Computed properties of NiCo2Si (Fm-3m)

This crystal was derived from MnCo2Si (Fm-3m) by replacing Mn by Ni.

How was it computed?
VASP relaxed the cell in PBEsol, with PBE PAW potentials (Si, Co, Ni), a 500 eV cutoff, Gaussian smearing of 0.1 eV. That geometry also served for LDA (ABINIT). A copy was also relaxed with the machine-learned potential PET-OMat-S and r2SCAN (GPAW).

Computing times, on virtual CPUs of a shared server
Method | k-points | One run
PBEsol (VASP) | 12×12×12 | not given
LDA (ABINIT) | 12×12×12 | 9.4 min on 4 CPUs
r2SCAN (GPAW) | 12×12×12 | not given
PET-OMat-S | n/a | under 1 s on 1 CPU
One run is the wall time to compute the 4-atom cell from scratch, at fixed geometry with those k-points, plus any analysis of its bands, orbitals and charges, which differs between methods.

The Fermi velocity is from interpolated bands, which at times puts it 10 to 20% too low. The density of states is a broadened average over interpolated bands, and can be 20% or more from the value at the Fermi level itself. Bulk NiCo2Si was computed with parallel spins. At its relaxed geometry under PBEsol, the lower of two antiparallel starts ends about 30 meV per magnetic atom higher, and no other order was tried.

Where are the atoms?
The crystal is cubic (Fm-3m). Its primitive cell in fractional coordinates:
a, b, c = 3.88, 3.88, 3.88 Å; α, β, γ = 60°, 60°, 60°
Si 0.5 0.5 0.5
Ni 0 0 0
Co 0.25 0.25 0.25
Co 0.75 0.75 0.75

What does the calculation predict?
Property | Method and value
Formation energy (eV/atom) | PBEsol gives −0.353, PET-OMat-S gives −0.293
Spin moment per atom (μB) | PBEsol gives 0.47, r2SCAN gives 0.81, LDA gives 0.32
Volume per atom (Å³) | PBEsol gives 10.33, PET-OMat-S gives 10.68
Density of states at E_F (states/eV per atom) | PBEsol gives 1.33, r2SCAN gives 0.77, LDA gives 1.41
Highest phonon at Γ (cm⁻¹) | PBEsol gives 326, PET-OMat-S gives 308
Mean Fermi velocity (10⁵ m/s) | PBEsol gives 2.1, r2SCAN gives 3.2, LDA gives 1.7

It has no band gap in PBEsol, and the states at the Fermi level are mainly Co d and Ni d.

What is known of its stability?
At 0 K, PBEsol finds it unstable against strain.